Relaxed structures: TiMo7

Biaxial strain was applied to TiMo7 in the (100) plane. Positive strain is tensile. The atoms and the rest of the lattice relaxed, so that the only stress is the imposed one.

TiMo7 (Cmmm), relaxed in r2SCAN (VASP):
{"group": "Cmmm", "cell": {"a": 3.153, "b": 4.499, "c": 17.737}, "sites": [["Mo", "2b", 0, 0.5, 0], ["Mo", "4k", 0, 0, 0.1251], ["Mo", "4k", 0, 0, 0.3739], ["Mo", "4l", 0, 0.5, 0.2501], ["Ti", "2c", 0, 0.5, 0.5]]}

TiMo7 (Cmmm), relaxed in PBEsol (VASP):
{"group": "Cmmm", "cell": {"a": 3.126, "b": 4.468, "c": 17.588}, "sites": [["Mo", "2b", 0, 0.5, 0], ["Mo", "4k", 0, 0, 0.1253], ["Mo", "4k", 0, 0, 0.3744], ["Mo", "4l", 0, 0.5, 0.2505], ["Ti", "2c", 0, 0.5, 0.5]]}

TiMo7 (Cmmm), -1% biaxial strain in the (100) plane, relaxed in r2SCAN (VASP):
{"group": "Cmmm", "cell": {"a": 3.176, "b": 4.455, "c": 17.559}, "sites": [["Mo", "2b", 0, 0.5, 0], ["Mo", "4k", 0, 0, 0.1254], ["Mo", "4k", 0, 0, 0.3746], ["Mo", "4l", 0, 0.5, 0.2505], ["Ti", "2c", 0, 0.5, 0.5]]}

TiMo7 (Cmmm), -1% biaxial strain in the (100) plane, relaxed in PBEsol (VASP):
{"group": "Cmmm", "cell": {"a": 3.15, "b": 4.424, "c": 17.413}, "sites": [["Mo", "2b", 0, 0.5, 0], ["Mo", "4k", 0, 0, 0.1255], ["Mo", "4k", 0, 0, 0.375], ["Mo", "4l", 0, 0.5, 0.2508], ["Ti", "2c", 0, 0.5, 0.5]]}

TiMo7 (Cmmm), -2% biaxial strain in the (100) plane, relaxed in r2SCAN (VASP):
{"group": "Cmmm", "cell": {"a": 3.201, "b": 4.41, "c": 17.382}, "sites": [["Mo", "2b", 0, 0.5, 0], ["Mo", "4k", 0, 0, 0.1256], ["Mo", "4k", 0, 0, 0.3751], ["Mo", "4l", 0, 0.5, 0.2508], ["Ti", "2c", 0, 0.5, 0.5]]}

TiMo7 (Cmmm), -2% biaxial strain in the (100) plane, relaxed in PBEsol (VASP):
{"group": "Cmmm", "cell": {"a": 3.176, "b": 4.379, "c": 17.237}, "sites": [["Mo", "2b", 0, 0.5, 0], ["Mo", "4k", 0, 0, 0.1257], ["Mo", "4k", 0, 0, 0.3756], ["Mo", "4l", 0, 0.5, 0.2512], ["Ti", "2c", 0, 0.5, 0.5]]}

TiMo7 (Cmmm), -3% biaxial strain in the (100) plane, relaxed in r2SCAN (VASP):
{"group": "Cmmm", "cell": {"a": 3.228, "b": 4.365, "c": 17.204}, "sites": [["Mo", "2b", 0, 0.5, 0], ["Mo", "4k", 0, 0, 0.1258], ["Mo", "4k", 0, 0, 0.3756], ["Mo", "4l", 0, 0.5, 0.2512], ["Ti", "2c", 0, 0.5, 0.5]]}

TiMo7 (Cmmm), -3% biaxial strain in the (100) plane, relaxed in PBEsol (VASP):
{"group": "Cmmm", "cell": {"a": 3.204, "b": 4.334, "c": 17.061}, "sites": [["Mo", "2b", 0, 0.5, 0], ["Mo", "4k", 0, 0, 0.1259], ["Mo", "4k", 0, 0, 0.3761], ["Mo", "4l", 0, 0.5, 0.2515], ["Ti", "2c", 0, 0.5, 0.5]]}

TiMo7 (Cmmm), -3% biaxial strain in the (100) plane, other dimensions held, relaxed in r2SCAN (VASP):
{"group": "Cmmm", "cell": {"a": 3.153, "b": 4.365, "c": 17.204}, "sites": [["Mo", "2b", 0, 0.5, 0], ["Mo", "4k", 0, 0, 0.1258], ["Mo", "4k", 0, 0, 0.3759], ["Mo", "4l", 0, 0.5, 0.2514], ["Ti", "2c", 0, 0.5, 0.5]]}

TiMo7 (Cmmm), -3% biaxial strain in the (100) plane, other dimensions held, relaxed in PBEsol (VASP):
{"group": "Cmmm", "cell": {"a": 3.126, "b": 4.334, "c": 17.061}, "sites": [["Mo", "2b", 0, 0.5, 0], ["Mo", "4k", 0, 0, 0.1259], ["Mo", "4k", 0, 0, 0.3764], ["Mo", "4l", 0, 0.5, 0.2517], ["Ti", "2c", 0, 0.5, 0.5]]}
